Relaxed structures: Na2SrSiS4

The Na and Sr atoms of Na2SrSiS4 were arranged in different patterns on the sites that they share. All patterns used one cell of 16 atoms with 6 of these sites, and the atoms and the lattice relaxed.

Na2SrSiS4 (P-421m), unstable to distortion according to a learned potential, relaxed in PBEsol (GPAW):
{"group": "P-42_1m", "cell": {"a": 6.85, "c": 9.26}, "sites": [["Na", "2b", 0, 0, 0.5], ["Na", "2c", 0, 0.5, 0.3681], ["S", "4e", 0.1861, 0.6861, 0.6107], ["S", "4e", 0.1899, 0.3101, 0.8534], ["Si", "2c", 0, 0.5, 0.7319], ["Sr", "2a", 0, 0, 0]]}

Na2SrSiS4 (I-4), relaxed in r2SCAN (VASP) (doubtful):
{"group": "I-4", "cell": {"a": 7.3, "c": 7.473}, "sites": [["Na", "2a", 0, 0, 0], ["Na", "2c", 0, 0.5, 0.25], ["S", "8g", 0.1596, 0.1818, 0.3407], ["Si", "2b", 0, 0, 0.5], ["Sr", "2d", 0, 0.5, 0.75]]}

Na2SrSiS4 (I-4), relaxed in PBEsol (GPAW):
{"group": "I-4", "cell": {"a": 7.272, "c": 7.421}, "sites": [["Na", "2a", 0, 0, 0], ["Na", "2c", 0, 0.5, 0.25], ["S", "8g", 0.1624, 0.1824, 0.3394], ["Si", "2b", 0, 0, 0.5], ["Sr", "2d", 0, 0.5, 0.75]]}

Na2SrSiS4 (P-42c), unstable to distortion according to a learned potential, relaxed in PBEsol (GPAW):
{"group": "P-42c", "cell": {"a": 7.215, "c": 7.808}, "sites": [["Na", "2d", 0, 0.5, 0.25], ["Na", "2e", 0, 0, 0], ["S", "8n", 0.1709, 0.3213, 0.901], ["Si", "2b", 0, 0.5, 0.75], ["Sr", "2f", 0.5, 0.5, 0]]}
